Relaxed structures: Ga3AlP4

In Ga3AlP4, a fraction x of the Ga atoms was replaced by In. Every composition used one cell of 8 atoms with 3 of these sites, and the atoms and the lattice relaxed.

In2GaAlP4 (Amm2), relaxed in PBE:
{"group": "Amm2", "cell": {"a": 4.043, "b": 8.085, "c": 11.5}, "sites": [["Al", "2a", 0, 0, 0.0002], ["Ga", "2a", 0, 0, 0.4999], ["In", "4e", 0.5, 0.2496, 0.25], ["P", "2b", 0.5, 0, 0.1134], ["P", "2b", 0.5, 0, 0.6147], ["P", "4d", 0, 0.2494, 0.8859]]}

In3AlP4 (Amm2), relaxed in PBE:
{"group": "Amm2", "cell": {"a": 4.13, "b": 8.263, "c": 11.688}, "sites": [["Al", "2a", 0, 0, 0], ["In", "2a", 0, 0, 0.4992], ["In", "4e", 0.5, 0.249, 0.2501], ["P", "2b", 0.5, 0, 0.1139], ["P", "2b", 0.5, 0, 0.6249], ["P", "4d", 0, 0.2384, 0.8808]]}
